Relaxed structures: Hf5MoN6

One point defect at a time was put into Hf5MoN6: N vacancy (site 2 of 3); Hf-on-Mo antisite; Hf vacancy (site 3 of 3). The perfect cell has 48 atoms. Its lattice was held, and the atoms relaxed.

Hf5MoN6 (P-6m2), relaxed in r2SCAN:
{"group": "P-6m2", "cell": {"a": 3.1, "c": 16.345}, "sites": [["Hf", "1c", "1/3", "2/3", 0], ["Hf", "2g", 0, 0, 0.1675], ["Hf", "2h", "1/3", "2/3", 0.3325], ["Mo", "1b", 0, 0, 0.5], ["N", "2i", "2/3", "1/3", 0.0839], ["N", "2i", "2/3", "1/3", 0.2498], ["N", "2i", "2/3", "1/3", 0.4201]]}

Hf5MoN6 (P-6m2), relaxed in PBEsol:
{"group": "P-6m2", "cell": {"a": 3.084, "c": 16.218}, "sites": [["Hf", "1e", "2/3", "1/3", 0], ["Hf", "2g", 0, 0, 0.1677], ["Hf", "2i", "2/3", "1/3", 0.3333], ["Mo", "1b", 0, 0, 0.5], ["N", "2h", "1/3", "2/3", 0.0839], ["N", "2h", "1/3", "2/3", 0.2506], ["N", "2h", "1/3", "2/3", 0.4205]]}

A neutral N vacancy (site 2 of 3) in Hf5MoN6 (P-6m2), 48-atom cell, relaxed in r2SCAN:
{"group": "P3m1", "cell": {"a": 6.201, "c": 16.345}, "sites": [["Hf", "1b", "1/3", "2/3", 0.3322], ["Hf", "1b", "1/3", "2/3", 0.6671], ["Hf", "1b", "1/3", "2/3", 0.9983], ["Hf", "1c", "2/3", "1/3", 0.1689], ["Hf", "1c", "2/3", "1/3", 0.8347], ["Hf", "3d", 0.1665, 0.3331, 0.1665], ["Hf", "3d", 0.1687, 0.3374, 0.8322], ["Hf", "3d", 0.3329, 0.1664, 0.3324], ["Hf", "3d", 0.3331, 0.1666, 0.6681], ["Hf", "3d", 0.3367, 0.1684, 0.9999], ["Mo", "1c", "2/3", "1/3", 0.5018], ["Mo", "3d", 0.1653, 0.3306, 0.4996], ["N", "1a", 0, 0, 0.0821], ["N", "1a", 0, 0, 0.2493], ["N", "1a", 0, 0, 0.4192], ["N", "1a", 0, 0, 0.5804], ["N", "1a", 0, 0, 0.7535], ["N", "3d", 0.0001, 0.5001, 0.0837], ["N", "3d", 0.0006, 0.5003, 0.2496], ["N", "3d", 0.0014, 0.5007, 0.5805], ["N", "3d", 0.5001, 0.0003, 0.9159], ["N", "3d", 0.5002, 0.0004, 0.75], ["N", "3d", 0.5003, 0.0007, 0.4204]]}

A neutral N vacancy (site 2 of 3) in Hf5MoN6 (P-6m2), 48-atom cell, relaxed in PBEsol:
{"group": "P3m1", "cell": {"a": 6.169, "c": 16.218}, "sites": [["Hf", "1b", "1/3", "2/3", 0.3331], ["Hf", "1b", "1/3", "2/3", 0.6663], ["Hf", "1b", "1/3", "2/3", 0.9985], ["Hf", "1c", "2/3", "1/3", 0.1691], ["Hf", "1c", "2/3", "1/3", 0.8342], ["Hf", "3d", 0.1665, 0.333, 0.1668], ["Hf", "3d", 0.1687, 0.3374, 0.8316], ["Hf", "3d", 0.3327, 0.1664, 0.6672], ["Hf", "3d", 0.333, 0.1665, 0.3334], ["Hf", "3d", 0.3368, 0.1684, 0.0002], ["Mo", "1c", "2/3", "1/3", 0.5021], ["Mo", "3d", 0.1659, 0.3317, 0.4996], ["N", "1a", 0, 0, 0.0818], ["N", "1a", 0, 0, 0.2501], ["N", "1a", 0, 0, 0.4198], ["N", "1a", 0, 0, 0.5796], ["N", "1a", 0, 0, 0.7527], ["N", "3d", 0.0007, 0.5004, 0.2504], ["N", "3d", 0.0012, 0.5006, 0.58], ["N", "3d", 0.5001, 0.0001, 0.9159], ["N", "3d", 0.5002, 0.0004, 0.0836], ["N", "3d", 0.5002, 0.0005, 0.7493], ["N", "3d", 0.5004, 0.0009, 0.4209]]}

A neutral Hf-on-Mo antisite in Hf5MoN6 (P-6m2), 48-atom cell, relaxed in r2SCAN:
{"group": "P-6m2", "cell": {"a": 6.201, "c": 16.345}, "sites": [["Hf", "1b", 0, 0, 0.5], ["Hf", "1e", "2/3", "1/3", 0], ["Hf", "2g", 0, 0, 0.1668], ["Hf", "2i", "2/3", "1/3", 0.3324], ["Hf", "3j", 0.1667, 0.3335, 0], ["Hf", "6n", 0.1666, 0.3332, 0.3316], ["Hf", "6n", 0.5001, 0.0001, 0.1673], ["Mo", "3k", 0.0039, 0.5019, 0.5], ["N", "2h", "1/3", "2/3", 0.0836], ["N", "2h", "1/3", "2/3", 0.2494], ["N", "2h", "1/3", "2/3", 0.4194], ["N", "6n", 0.3325, 0.1663, 0.2493], ["N", "6n", 0.3335, 0.1668, 0.0837], ["N", "6n", 0.3387, 0.1693, 0.4187]]}

A neutral Hf-on-Mo antisite in Hf5MoN6 (P-6m2), 48-atom cell, relaxed in PBEsol:
{"group": "P-6m2", "cell": {"a": 6.169, "c": 16.218}, "sites": [["Hf", "1b", 0, 0, 0.5], ["Hf", "1e", "2/3", "1/3", 0], ["Hf", "2g", 0, 0, 0.1669], ["Hf", "2i", "2/3", "1/3", 0.3326], ["Hf", "3j", 0.1667, 0.3333, 0], ["Hf", "6n", 0.1667, 0.3334, 0.3322], ["Hf", "6n", 0.5, 0.0001, 0.1674], ["Mo", "3k", 0.0025, 0.5013, 0.5], ["N", "2h", "1/3", "2/3", 0.0836], ["N", "2h", "1/3", "2/3", 0.25], ["N", "2h", "1/3", "2/3", 0.4202], ["N", "6n", 0.3324, 0.1662, 0.2499], ["N", "6n", 0.3335, 0.1668, 0.0837], ["N", "6n", 0.3398, 0.1699, 0.4192]]}

A neutral Hf vacancy (site 3 of 3) in Hf5MoN6 (P-6m2), 48-atom cell, relaxed in r2SCAN:
{"group": "P3m1", "cell": {"a": 6.201, "c": 16.345}, "sites": [["Hf", "1a", 0, 0, 0.0014], ["Hf", "1a", 0, 0, 0.6665], ["Hf", "1b", "1/3", "2/3", 0.1626], ["Hf", "1b", "1/3", "2/3", 0.8326], ["Hf", "3d", 0.0141, 0.5071, 0.3319], ["Hf", "3d", 0.3277, 0.1638, 0.1697], ["Hf", "3d", 0.3327, 0.1663, 0.8318], ["Hf", "3d", 0.5001, 0.0003, 0.6671], ["Hf", "3d", 0.5004, 0.0007, 0.0018], ["Mo", "1b", "1/3", "2/3", 0.5044], ["Mo", "3d", 0.3289, 0.1645, 0.4953], ["N", "1c", "2/3", "1/3", 0.0842], ["N", "1c", "2/3", "1/3", 0.2531], ["N", "1c", "2/3", "1/3", 0.4191], ["N", "1c", "2/3", "1/3", 0.5766], ["N", "1c", "2/3", "1/3", 0.7492], ["N", "1c", "2/3", "1/3", 0.9166], ["N", "3d", 0.1652, 0.3305, 0.5803], ["N", "3d", 0.1655, 0.3309, 0.0834], ["N", "3d", 0.1668, 0.3335, 0.9162], ["N", "3d", 0.1668, 0.3336, 0.7496], ["N", "3d", 0.1725, 0.345, 0.2492], ["N", "3d", 0.1763, 0.3525, 0.4239]]}

A neutral Hf vacancy (site 3 of 3) in Hf5MoN6 (P-6m2), 48-atom cell, relaxed in PBEsol:
{"group": "P3m1", "cell": {"a": 6.169, "c": 16.218}, "sites": [["Hf", "1a", 0, 0, 0.0014], ["Hf", "1a", 0, 0, 0.6661], ["Hf", "1b", "1/3", "2/3", 0.1631], ["Hf", "1b", "1/3", "2/3", 0.8326], ["Hf", "3d", 0.0121, 0.5061, 0.3321], ["Hf", "3d", 0.3286, 0.1643, 0.1701], ["Hf", "3d", 0.333, 0.1665, 0.8318], ["Hf", "3d", 0.5001, 0.0003, 0.6665], ["Hf", "3d", 0.5004, 0.0007, 0.0016], ["Mo", "1b", "1/3", "2/3", 0.5044], ["Mo", "3d", 0.3305, 0.1652, 0.4953], ["N", "1c", "2/3", "1/3", 0.0845], ["N", "1c", "2/3", "1/3", 0.2532], ["N", "1c", "2/3", "1/3", 0.4196], ["N", "1c", "2/3", "1/3", 0.5763], ["N", "1c", "2/3", "1/3", 0.7487], ["N", "1c", "2/3", "1/3", 0.9166], ["N", "3d", 0.1649, 0.3298, 0.5798], ["N", "3d", 0.1654, 0.3307, 0.0836], ["N", "3d", 0.1667, 0.3334, 0.9162], ["N", "3d", 0.1668, 0.3337, 0.749], ["N", "3d", 0.1719, 0.3437, 0.2498], ["N", "3d", 0.1752, 0.3505, 0.4243]]}
